Relaxed structures: HfNbO4

One point defect at a time was put into HfNbO4: O vacancy (next to 2 Hf and 1 Nb); Nb vacancy; Hf vacancy. The perfect cell has 24 atoms. Its lattice was held, and the atoms relaxed.

A neutral O vacancy (next to 2 Hf and 1 Nb) in HfNbO4 (P-421m), 24-atom cell, relaxed in r2SCAN:
23
Lattice="4.8222 4.8222 0 -4.8222 4.8222 0 0 -4.8222 6.3144" pbc="T T T"
Hf -2.464 4.875 0.707
O -0.879 1.429 0.785
O 0.982 3.29 0.785
O -3.843 3.318 0.869
Hf 2.543 4.691 0.879
O -0.907 6.254 0.869
O 1.472 5.761 2.236
O 1.436 0.975 2.411
Nb -0.045 2.456 2.436
O 3.465 3.769 2.352
O -1.456 3.867 2.423
Nb 0.082 7.152 2.468
O -0.987 1.412 3.844
O 0.999 3.398 3.844
O 0.924 -1.34 3.922
Nb 2.347 0.065 3.945
O 3.751 1.487 3.922
Nb -2.59 0.179 4.094
O -1.461 3.872 5.42
Hf -0.01 -2.401 5.532
O -1.483 -0.928 5.506
O 1.482 0.929 5.469
Hf -0.003 2.414 5.56

A neutral O vacancy (next to 2 Hf and 1 Nb) in HfNbO4 (P-421m), 24-atom cell, relaxed in PBEsol:
23
Lattice="4.8209 4.8209 0 -4.8209 4.8209 0 0 -4.8209 6.2557" pbc="T T T"
Hf -2.471 4.882 0.698
O -0.879 1.424 0.786
O 0.986 3.289 0.786
O -3.835 3.32 0.875
Hf 2.536 4.695 0.865
O -0.91 6.246 0.875
O 1.467 5.764 2.219
O 3.46 3.771 2.349
O 1.431 0.98 2.386
Nb -0.047 2.457 2.41
O -1.456 3.866 2.398
Nb 0.071 7.16 2.438
O -0.99 1.406 3.798
O 1.004 3.4 3.798
O 0.934 -1.351 3.89
Nb 2.352 0.059 3.9
O 3.761 1.476 3.89
Nb -2.58 0.169 4.042
O -1.484 -0.926 5.436
O 1.48 0.931 5.428
O -1.458 3.869 5.366
Hf -0.015 -2.395 5.48
Hf -0.004 2.414 5.51

A neutral Nb vacancy in HfNbO4 (P-421m), 24-atom cell, relaxed in r2SCAN:
23
Lattice="4.8222 4.8222 0 -4.8222 4.8222 0 0 -4.8222 6.3144" pbc="T T T"
Hf 2.411 4.822 0.644
O -0.937 1.474 0.815
O 0.937 3.348 0.815
O -3.884 3.35 0.856
Hf -2.411 4.822 0.931
O -0.938 6.295 0.856
O 1.33 1.081 2.166
O -1.33 3.741 2.166
Nb 0 2.411 2.398
O 3.352 3.881 2.47
O 1.47 5.763 2.47
Nb 0 7.233 2.55
O 0.898 -1.513 3.877
Nb -2.411 0 3.935
O -0.962 1.449 3.885
O 3.924 1.513 3.877
O 0.962 3.373 3.885
O -1.494 -0.917 5.428
O -3.328 0.917 5.428
Hf 0 -2.411 5.507
O 1.411 1.001 5.639
Hf 0 2.411 5.604
O -1.411 3.822 5.639

A neutral Nb vacancy in HfNbO4 (P-421m), 24-atom cell, relaxed in PBEsol:
23
Lattice="4.8209 4.8209 0 -4.8209 4.8209 0 0 -4.8209 6.2557" pbc="T T T"
Hf 2.41 4.821 0.629
O -0.94 1.471 0.816
O 0.94 3.35 0.816
O -3.881 3.35 0.852
Hf -2.41 4.821 0.923
O -0.939 6.292 0.852
O 1.331 1.079 2.155
O -1.331 3.741 2.155
Nb 0 2.41 2.377
O 3.355 3.876 2.445
O 1.466 5.766 2.445
Nb 0 7.231 2.517
O 0.901 -1.509 3.845
O -0.965 1.446 3.85
O 3.92 1.509 3.845
O 0.965 3.375 3.85
Nb -2.41 0 3.896
O -1.492 -0.918 5.381
O -3.329 0.918 5.381
Hf 0 -2.41 5.455
O 1.409 1.001 5.571
Hf 0 2.41 5.551
O -1.409 3.82 5.571

A neutral Hf vacancy in HfNbO4 (P-421m), 24-atom cell, relaxed in r2SCAN:
23
Lattice="4.8222 4.8222 0 -4.8222 4.8222 0 0 -4.8222 6.3144" pbc="T T T"
O -3.897 3.336 0.813
Hf -2.411 4.822 0.764
O -0.925 6.308 0.813
Hf 2.411 4.822 0.852
O -0.98 1.431 1.026
O 0.98 3.391 1.026
Nb 0 2.411 2.211
O 1.446 0.965 2.416
O 3.393 3.84 2.4
O -1.446 3.857 2.416
O 1.429 5.804 2.4
Nb 0 7.233 2.506
O 1.044 -1.368 3.675
O 3.779 1.368 3.675
O -0.964 1.447 3.931
O 0.964 3.375 3.931
Nb 2.411 0 3.955
Nb -2.411 0 4.111
O -1.518 -0.893 5.459
O -3.304 0.893 5.459
O 1.497 0.914 5.452
Hf 0 2.411 5.508
O -1.497 3.908 5.452

A neutral Hf vacancy in HfNbO4 (P-421m), 24-atom cell, relaxed in PBEsol:
23
Lattice="4.8209 4.8209 0 -4.8209 4.8209 0 0 -4.8209 6.2557" pbc="T T T"
O -3.895 3.336 0.811
Hf -2.41 4.821 0.751
Hf 2.41 4.821 0.838
O -0.926 6.306 0.811
O -0.981 1.429 1.009
O 0.981 3.392 1.009
Nb 0 2.41 2.192
O 1.443 0.967 2.399
O 3.391 3.84 2.384
O -1.443 3.854 2.399
O 1.43 5.802 2.384
Nb 0 7.231 2.485
O 1.043 -1.368 3.648
O 3.778 1.368 3.648
Nb 2.41 0 3.912
O -0.965 1.445 3.89
O 0.965 3.376 3.89
Nb -2.41 0 4.059
O -1.515 -0.896 5.408
O -3.306 0.896 5.408
O 1.494 0.917 5.402
O -1.494 3.904 5.402
Hf 0 2.41 5.458
